Relaxed structures: C4H6N4O3S2

In C4H6N4O3S2, every S atom was replaced by Se or Te. Each began in the structure of C4H6N4O3S2, and the atoms and the lattice relaxed within its symmetry.

C4H6N4O3S2 (P-1), relaxed in r2SCAN+D4:
{"group": "P-1", "cell": {"a": 5.252, "b": 8.833, "c": 9.251, "alpha": 104.07, "beta": 99.43, "gamma": 99.97}, "sites": [["C", "2i", 0.0885, 0.3461, 0.8647], ["C", "2i", 0.2691, 0.3383, 0.7557], ["C", "2i", 0.3284, 0.1775, 0.5185], ["C", "2i", 0.4244, 0.8369, 0.6717], ["H", "2i", 0.0084, 0.7721, 0.132], ["H", "2i", 0.0373, 0.1136, 0.6271], ["H", "2i", 0.0655, 0.5947, 0.1734], ["H", "2i", 0.1964, 0.4186, 0.9779], ["H", "2i", 0.4447, 0.1598, 0.9991], ["H", "2i", 0.4509, 0.644, 0.886], ["N", "2i", 0.2013, 0.2035, 0.6358], ["N", "2i", 0.2483, 0.0422, 0.408], ["N", "2i", 0.3906, 0.035, 0.2989], ["N", "2i", 0.4027, 0.7507, 0.9317], ["O", "2i", 0.0064, 0.6804, 0.723], ["O", "2i", 0.1897, 0.9643, 0.8789], ["O", "2i", 0.4626, 0.4449, 0.7666], ["S", "2i", 0.2278, 0.8093, 0.8056], ["S", "2i", 0.4063, 0.6917, 0.5038]]}

C4H6N4O3Se2 (P-1), relaxed in rVV10:
{"group": "P-1", "cell": {"a": 5.416, "b": 8.941, "c": 9.544, "alpha": 104.85, "beta": 99.51, "gamma": 100.58}, "sites": [["C", "2i", 0.0884, 0.3423, 0.8712], ["C", "2i", 0.2641, 0.3348, 0.7649], ["C", "2i", 0.3267, 0.1797, 0.5321], ["C", "2i", 0.4187, 0.8294, 0.6563], ["H", "2i", 0.0182, 0.7761, 0.133], ["H", "2i", 0.0349, 0.109, 0.6321], ["H", "2i", 0.0521, 0.5902, 0.1592], ["H", "2i", 0.1985, 0.4077, 0.9845], ["H", "2i", 0.4458, 0.6464, 0.8965], ["H", "2i", 0.4511, 0.1586, 0.9929], ["N", "2i", 0.1979, 0.2002, 0.6445], ["N", "2i", 0.2489, 0.0497, 0.4163], ["N", "2i", 0.3904, 0.7477, 0.9494], ["N", "2i", 0.3926, 0.0462, 0.3106], ["O", "2i", 0.0427, 0.336, 0.2854], ["O", "2i", 0.1743, 0.9889, 0.8844], ["O", "2i", 0.4558, 0.4432, 0.7775], ["Se", "2i", 0.2113, 0.8105, 0.8039], ["Se", "2i", 0.3801, 0.6689, 0.4723]]}

C4H6N4O3Se2 (P-1), relaxed in r2SCAN+D4:
{"group": "P-1", "cell": {"a": 5.417, "b": 8.878, "c": 9.477, "alpha": 104.24, "beta": 99.2, "gamma": 100.68}, "sites": [["C", "2i", 0.0894, 0.3405, 0.8684], ["C", "2i", 0.2645, 0.3333, 0.7619], ["C", "2i", 0.3254, 0.1789, 0.5302], ["C", "2i", 0.4229, 0.8316, 0.6587], ["H", "2i", 0.0159, 0.7776, 0.1345], ["H", "2i", 0.0364, 0.1091, 0.6312], ["H", "2i", 0.0498, 0.5922, 0.1627], ["H", "2i", 0.1978, 0.406, 0.9806], ["H", "2i", 0.4465, 0.6451, 0.8939], ["H", "2i", 0.4508, 0.1614, 0.9955], ["N", "2i", 0.1979, 0.1996, 0.6428], ["N", "2i", 0.2464, 0.0498, 0.4156], ["N", "2i", 0.3878, 0.0455, 0.3099], ["N", "2i", 0.3936, 0.7467, 0.9451], ["O", "2i", 0.0308, 0.3309, 0.2826], ["O", "2i", 0.1846, 0.9867, 0.8844], ["O", "2i", 0.4541, 0.4404, 0.7735], ["Se", "2i", 0.2187, 0.8114, 0.8045], ["Se", "2i", 0.3842, 0.6743, 0.4775]]}

C4H6N4O3Se2 (P-1), relaxed in HSE06+D3(BJ):
{"group": "P-1", "cell": {"a": 5.405, "b": 8.94, "c": 9.595, "alpha": 105.75, "beta": 98.65, "gamma": 100.82}, "sites": [["C", "2i", 0.0902, 0.3408, 0.8686], ["C", "2i", 0.2642, 0.3329, 0.7621], ["C", "2i", 0.3241, 0.1787, 0.5301], ["C", "2i", 0.426, 0.8309, 0.6576], ["H", "2i", 0.0124, 0.7772, 0.1342], ["H", "2i", 0.0349, 0.1089, 0.63], ["H", "2i", 0.0515, 0.5947, 0.1617], ["H", "2i", 0.1995, 0.409, 0.9798], ["H", "2i", 0.4464, 0.6468, 0.8883], ["H", "2i", 0.4497, 0.1579, 0.9997], ["N", "2i", 0.1967, 0.1993, 0.6422], ["N", "2i", 0.2464, 0.0493, 0.4152], ["N", "2i", 0.3866, 0.0454, 0.3105], ["N", "2i", 0.3954, 0.7501, 0.9381], ["O", "2i", 0.0262, 0.3309, 0.2868], ["O", "2i", 0.1869, 0.9864, 0.8822], ["O", "2i", 0.4541, 0.4394, 0.7747], ["Se", "2i", 0.2224, 0.8117, 0.8013], ["Se", "2i", 0.388, 0.6738, 0.4762]]}

C4H6N4O3Te2 (P-1), relaxed in rVV10:
{"group": "P-1", "cell": {"a": 5.454, "b": 9.272, "c": 10.176, "alpha": 108.75, "beta": 97.88, "gamma": 99.41}, "sites": [["C", "2i", 0.0793, 0.329, 0.8765], ["C", "2i", 0.2517, 0.3205, 0.7731], ["C", "2i", 0.322, 0.1772, 0.5446], ["C", "2i", 0.418, 0.8276, 0.6432], ["H", "2i", 0.0282, 0.1021, 0.6336], ["H", "2i", 0.0408, 0.5891, 0.1336], ["H", "2i", 0.043, 0.7845, 0.1416], ["H", "2i", 0.192, 0.3769, 0.9849], ["H", "2i", 0.4148, 0.638, 0.8961], ["H", "2i", 0.4639, 0.1728, 0.9934], ["N", "2i", 0.1899, 0.1909, 0.6515], ["N", "2i", 0.2482, 0.0553, 0.4245], ["N", "2i", 0.3708, 0.7434, 0.9489], ["N", "2i", 0.3913, 0.0543, 0.3231], ["O", "2i", 0.0837, 0.3296, 0.2896], ["O", "2i", 0.1855, 0.0216, 0.9021], ["O", "2i", 0.4404, 0.4278, 0.7911], ["Te", "2i", 0.2057, 0.8213, 0.8048], ["Te", "2i", 0.3608, 0.6515, 0.4399]]}

C4H6N4O3Te2 (P-1), relaxed in r2SCAN+D4:
{"group": "P-1", "cell": {"a": 5.528, "b": 9.115, "c": 10.013, "alpha": 106.96, "beta": 97.24, "gamma": 100.2}, "sites": [["C", "2i", 0.0772, 0.3277, 0.8704], ["C", "2i", 0.2502, 0.3183, 0.7674], ["C", "2i", 0.3204, 0.176, 0.5414], ["C", "2i", 0.4179, 0.83, 0.6458], ["H", "2i", 0.0243, 0.5813, 0.1362], ["H", "2i", 0.027, 0.1019, 0.6315], ["H", "2i", 0.0559, 0.7831, 0.1504], ["H", "2i", 0.1848, 0.3652, 0.9784], ["H", "2i", 0.42, 0.6378, 0.8955], ["H", "2i", 0.4637, 0.1744, 0.9951], ["N", "2i", 0.1876, 0.1897, 0.6479], ["N", "2i", 0.2469, 0.0557, 0.4231], ["N", "2i", 0.3767, 0.7419, 0.9471], ["N", "2i", 0.389, 0.0542, 0.322], ["O", "2i", 0.0718, 0.3246, 0.2797], ["O", "2i", 0.1964, 0.0202, 0.9022], ["O", "2i", 0.4385, 0.4231, 0.7837], ["Te", "2i", 0.2112, 0.8224, 0.8075], ["Te", "2i", 0.3619, 0.6589, 0.4463]]}

C4H6N4O3Te2 (P-1), relaxed in HSE06+D3(BJ):
{"group": "P-1", "cell": {"a": 5.45, "b": 9.175, "c": 10.142, "alpha": 108.55, "beta": 96.94, "gamma": 99.92}, "sites": [["C", "2i", 0.0761, 0.328, 0.8717], ["C", "2i", 0.2486, 0.3189, 0.7682], ["C", "2i", 0.3188, 0.1769, 0.5419], ["C", "2i", 0.4205, 0.8278, 0.6443], ["H", "2i", 0.025, 0.1015, 0.6309], ["H", "2i", 0.0385, 0.5879, 0.1374], ["H", "2i", 0.0487, 0.7852, 0.1461], ["H", "2i", 0.1875, 0.3742, 0.9786], ["H", "2i", 0.4225, 0.6398, 0.8897], ["H", "2i", 0.4585, 0.1701, 0], ["N", "2i", 0.1858, 0.1903, 0.6481], ["N", "2i", 0.2465, 0.0561, 0.4234], ["N", "2i", 0.3811, 0.7459, 0.9399], ["N", "2i", 0.3882, 0.0549, 0.3233], ["O", "2i", 0.0705, 0.326, 0.2856], ["O", "2i", 0.1933, 0.0187, 0.8987], ["O", "2i", 0.4365, 0.4242, 0.785], ["Te", "2i", 0.2128, 0.8216, 0.8034], ["Te", "2i", 0.366, 0.6562, 0.4449]]}

C4H6N4O3Se2 (P-1), held on the lattice of C4H6N4O3S2, relaxed in r2SCAN+D3(BJ):
{"group": "P-1", "cell": {"a": 5.233, "b": 8.819, "c": 9.234, "alpha": 103.99, "beta": 99.51, "gamma": 99.95}, "sites": [["C", "2i", 0.0799, 0.341, 0.8736], ["C", "2i", 0.2612, 0.3349, 0.7655], ["C", "2i", 0.3291, 0.1797, 0.5304], ["C", "2i", 0.41, 0.8301, 0.6616], ["H", "2i", 0.0266, 0.7777, 0.1304], ["H", "2i", 0.0339, 0.1081, 0.6346], ["H", "2i", 0.0657, 0.5915, 0.159], ["H", "2i", 0.1891, 0.4057, 0.9891], ["H", "2i", 0.4425, 0.1615, 0.9886], ["H", "2i", 0.4478, 0.6439, 0.9008], ["N", "2i", 0.1982, 0.1997, 0.6458], ["N", "2i", 0.2511, 0.05, 0.4139], ["N", "2i", 0.3953, 0.7464, 0.9553], ["N", "2i", 0.3979, 0.0458, 0.3062], ["O", "2i", 0.0529, 0.3312, 0.2718], ["O", "2i", 0.1715, 0.9879, 0.8925], ["O", "2i", 0.4523, 0.4436, 0.7753], ["Se", "2i", 0.2056, 0.8108, 0.8127], ["Se", "2i", 0.3762, 0.6717, 0.4783]]}

C4H6N4O3Se2 (P-1), held on the lattice of C4H6N4O3S2, relaxed in rVV10:
{"group": "P-1", "cell": {"a": 5.225, "b": 8.884, "c": 9.311, "alpha": 104.45, "beta": 99.66, "gamma": 99.97}, "sites": [["C", "2i", 0.0791, 0.3423, 0.8755], ["C", "2i", 0.2608, 0.3362, 0.7672], ["C", "2i", 0.3304, 0.1805, 0.5319], ["C", "2i", 0.4053, 0.828, 0.6593], ["H", "2i", 0.0283, 0.7769, 0.1294], ["H", "2i", 0.0324, 0.1079, 0.6353], ["H", "2i", 0.0685, 0.5904, 0.1561], ["H", "2i", 0.1905, 0.4069, 0.9915], ["H", "2i", 0.4428, 0.1585, 0.9868], ["H", "2i", 0.4483, 0.6459, 0.9022], ["N", "2i", 0.198, 0.2003, 0.647], ["N", "2i", 0.2532, 0.0501, 0.4147], ["N", "2i", 0.3928, 0.7475, 0.9587], ["N", "2i", 0.4028, 0.0466, 0.3072], ["O", "2i", 0.0659, 0.3354, 0.2736], ["O", "2i", 0.1622, 0.9905, 0.8921], ["O", "2i", 0.4535, 0.4464, 0.7772], ["Se", "2i", 0.198, 0.8104, 0.8121], ["Se", "2i", 0.3719, 0.6666, 0.4741]]}

C4H6N4O3Se2 (P-1), held on the lattice of C4H6N4O3S2, relaxed in r2SCAN+D4:
{"group": "P-1", "cell": {"a": 5.251, "b": 8.832, "c": 9.256, "alpha": 104.09, "beta": 99.42, "gamma": 99.91}, "sites": [["C", "2i", 0.0806, 0.341, 0.8733], ["C", "2i", 0.2608, 0.3345, 0.7649], ["C", "2i", 0.328, 0.1793, 0.5301], ["C", "2i", 0.4118, 0.8306, 0.6615], ["H", "2i", 0.0253, 0.7775, 0.1304], ["H", "2i", 0.0336, 0.1083, 0.6341], ["H", "2i", 0.0648, 0.5918, 0.1592], ["H", "2i", 0.1898, 0.4059, 0.9883], ["H", "2i", 0.4436, 0.1618, 0.9893], ["H", "2i", 0.4471, 0.644, 0.8999], ["N", "2i", 0.1973, 0.1995, 0.6452], ["N", "2i", 0.2505, 0.0497, 0.4138], ["N", "2i", 0.3949, 0.7465, 0.9541], ["N", "2i", 0.3969, 0.0456, 0.3063], ["O", "2i", 0.05, 0.3304, 0.273], ["O", "2i", 0.1732, 0.9881, 0.8923], ["O", "2i", 0.4514, 0.4428, 0.7747], ["Se", "2i", 0.2072, 0.8113, 0.8121], ["Se", "2i", 0.3783, 0.6725, 0.4784]]}

C4H6N4O3Se2 (P-1), held on the lattice of C4H6N4O3S2, relaxed in HSE06+D3(BJ):
{"group": "P-1", "cell": {"a": 5.255, "b": 8.922, "c": 9.426, "alpha": 105.82, "beta": 98.82, "gamma": 100.14}, "sites": [["C", "2i", 0.0832, 0.3408, 0.8732], ["C", "2i", 0.2617, 0.3335, 0.7651], ["C", "2i", 0.3269, 0.179, 0.5304], ["C", "2i", 0.4162, 0.83, 0.6597], ["H", "2i", 0.0185, 0.7775, 0.1297], ["H", "2i", 0.0327, 0.1081, 0.6324], ["H", "2i", 0.0654, 0.5961, 0.1586], ["H", "2i", 0.1934, 0.4096, 0.9864], ["H", "2i", 0.4436, 0.158, 0.9952], ["H", "2i", 0.4464, 0.6462, 0.8928], ["N", "2i", 0.1965, 0.1991, 0.6445], ["N", "2i", 0.2504, 0.0493, 0.414], ["N", "2i", 0.3949, 0.0455, 0.3078], ["N", "2i", 0.3957, 0.7503, 0.945], ["O", "2i", 0.0433, 0.3307, 0.2799], ["O", "2i", 0.1753, 0.9869, 0.8886], ["O", "2i", 0.4528, 0.441, 0.7767], ["Se", "2i", 0.2119, 0.8114, 0.8071], ["Se", "2i", 0.3825, 0.6723, 0.4764]]}
